Relaxed structures: MnCo4Ni8

Films of MnCo4Ni8 with (100) faces were cut to different thicknesses. Each has the bulk's composition, and bare surfaces. Indices refer to the conventional cell of the ordered crystal (C2/m). The in-plane lattice was held at the bulk's, and all atoms relaxed.

MnCo4Ni8 (C2/m), spin-polarized, relaxed in PBEsol:
{"group": "C2/m", "cell": {"a": 7.797, "b": 3.461, "c": 10.165, "beta": 94.56}, "sites": [["Co", "4i", 0.117, 0.5, 0.1576], ["Co", "4i", 0.155, 0, 0.5371], ["Mn", "2a", 0, 0, 0], ["Ni", "4i", 0.0387, 0.5, 0.385], ["Ni", "4i", 0.0784, 0, 0.7689], ["Ni", "4i", 0.1925, 0.5, 0.9217], ["Ni", "4i", 0.2304, 0, 0.3098]]}

The (100) surface of MnCo4Ni8 (C2/m), 3.9 Å film, spin-polarized, relaxed in r2SCAN:
13
Lattice="10.3051 0 0 0 3.4675 0 0 0 16.5808" pbc="T T F"
Ni 3.413 1.734 6.589
Ni 9.654 0 6.893
Co 5.766 1.734 7.197
Co 1.898 0 7.31
Ni 8.181 1.734 7.76
Ni 4.268 0 8.011
Mn 0.314 1.734 8.29
Ni 6.665 0 8.57
Ni 2.752 1.734 8.82
Co 9.035 0 9.271
Co 5.167 1.734 9.384
Ni 1.279 0 9.688
Ni 7.52 1.734 9.991

The (100) surface of MnCo4Ni8 (C2/m), 3.9 Å film, spin-polarized, relaxed in PBEsol:
13
Lattice="10.1645 0 0 0 3.4612 0 0 0 16.5808" pbc="T T F"
Ni 3.263 1.731 6.734
Ni 9.734 0 6.827
Co 5.593 1.731 7.194
Co 1.873 0 7.54
Ni 8.084 1.731 7.568
Ni 4.185 0 8.143
Mn 0.31 1.731 8.29
Ni 6.599 0 8.438
Co 8.911 0 9.041
Ni 2.7 1.731 9.013
Co 5.19 1.731 9.387
Ni 1.05 0 9.754
Ni 7.52 1.731 9.847

The (100) surface of MnCo4Ni8 (C2/m), 7.8 Å film, spin-polarized, relaxed in r2SCAN:
26
Lattice="10.3051 0 0 0 3.4675 0 0 0 20.4669" pbc="T T F"
Ni 3.43 1.734 6.583
Ni 9.658 0 6.807
Co 5.772 1.734 7.246
Co 1.899 0 7.283
Ni 8.206 1.734 7.657
Ni 4.296 0 7.959
Mn 0.337 1.734 8.222
Ni 6.72 0 8.535
Ni 2.754 1.734 8.849
Co 9.051 0 9.192
Co 5.186 1.734 9.525
Ni 1.257 0 9.786
Ni 7.588 1.734 10.078
Ni 3.659 0 10.388
Ni 9.99 1.734 10.681
Co 6.061 0 10.942
Co 2.196 1.734 11.275
Ni 8.493 0 11.618
Ni 4.527 1.734 11.932
Mn 0.605 0 12.245
Ni 6.951 1.734 12.508
Ni 3.041 0 12.81
Co 5.475 0 13.22
Co 9.348 1.734 13.184
Ni 1.589 1.734 13.66
Ni 7.817 0 13.884

The (100) surface of MnCo4Ni8 (C2/m), 7.8 Å film, spin-polarized, relaxed in PBEsol:
26
Lattice="10.1645 0 0 0 3.4612 0 0 0 20.4669" pbc="T T F"
Ni 3.308 1.731 6.653
Ni 9.626 0 6.878
Co 5.645 1.731 7.251
Co 1.849 0 7.363
Ni 8.075 1.731 7.691
Ni 4.217 0 7.994
Mn 0.322 1.731 8.262
Ni 6.61 0 8.538
Ni 2.691 1.731 8.922
Co 8.941 0 9.172
Co 5.115 1.731 9.517
Ni 1.218 0 9.792
Ni 7.474 1.731 10.064
Ni 3.619 0 10.403
Ni 9.875 1.731 10.675
Co 5.978 0 10.95
Co 2.153 1.731 11.295
Ni 8.402 0 11.545
Ni 4.483 1.731 11.929
Mn 0.607 0 12.205
Ni 6.877 1.731 12.473
Ni 3.019 0 12.776
Co 9.244 1.731 13.104
Co 5.448 0 13.216
Ni 1.467 1.731 13.589
Ni 7.786 0 13.814

The (100) surface of MnCo4Ni8 (C2/m), 11.7 Å film, spin-polarized, relaxed in r2SCAN:
39
Lattice="10.3051 0 0 0 3.4675 0 0 0 24.353" pbc="T T F"
Ni 3.467 1.734 6.577
Ni 9.679 0 6.784
Co 5.793 1.734 7.238
Co 1.934 0 7.259
Ni 8.222 1.734 7.643
Ni 4.32 0 7.961
Mn 0.362 1.734 8.191
Ni 6.739 0 8.529
Ni 2.787 1.734 8.847
Co 9.078 0 9.161
Co 5.213 1.734 9.526
Ni 1.28 0 9.746
Ni 7.599 1.734 10.058
Ni 3.681 0 10.39
Ni 10.012 1.734 10.648
Co 6.087 0 10.967
Co 2.206 1.734 11.233
Ni 8.505 0 11.553
Ni 4.572 1.734 11.894
Mn 0.628 0 12.176
Ni 6.989 1.734 12.459
Ni 3.056 0 12.8
Co 9.355 1.734 13.12
Co 5.474 0 13.386
Ni 1.549 1.734 13.705
Ni 7.88 0 13.963
Ni 3.962 1.734 14.295
Ni 10.281 0 14.607
Co 6.348 1.734 14.827
Co 2.483 0 15.192
Ni 8.774 1.734 15.506
Ni 4.821 0 15.824
Mn 0.894 1.734 16.162
Ni 7.241 0 16.392
Ni 3.339 1.734 16.71
Co 9.627 0 17.094
Co 5.768 1.734 17.115
Ni 1.882 0 17.569
Ni 8.094 1.734 17.776

The (100) surface of MnCo4Ni8 (C2/m), 11.7 Å film, spin-polarized, relaxed in PBEsol:
39
Lattice="10.1645 0 0 0 3.4612 0 0 0 24.353" pbc="T T F"
Ni 3.323 1.731 6.646
Ni 9.626 0 6.867
Co 5.656 1.731 7.251
Co 1.86 0 7.35
Ni 8.076 1.731 7.696
Ni 4.226 0 7.992
Mn 0.331 1.731 8.243
Ni 6.609 0 8.549
Ni 2.7 1.731 8.915
Co 8.943 0 9.167
Co 5.121 1.731 9.526
Ni 1.22 0 9.782
Ni 7.473 1.731 10.071
Ni 3.621 0 10.404
Ni 9.87 1.731 10.667
Co 5.984 0 10.984
Co 2.148 1.731 11.272
Ni 8.395 0 11.553
Ni 4.5 1.731 11.891
Mn 0.619 0 12.176
Ni 6.904 1.731 12.462
Ni 3.008 0 12.8
Co 9.255 1.731 13.081
Co 5.419 0 13.369
Ni 1.533 1.731 13.686
Ni 7.782 0 13.949
Ni 3.93 1.731 14.281
Ni 0.019 0 14.571
Co 6.282 1.731 14.827
Co 2.461 0 15.186
Ni 8.703 1.731 15.438
Ni 4.794 0 15.804
Mn 0.907 1.731 16.11
Ni 7.178 0 16.361
Ni 3.327 1.731 16.657
Co 9.543 0 17.003
Co 5.747 1.731 17.101
Ni 1.777 0 17.486
Ni 8.08 1.731 17.707
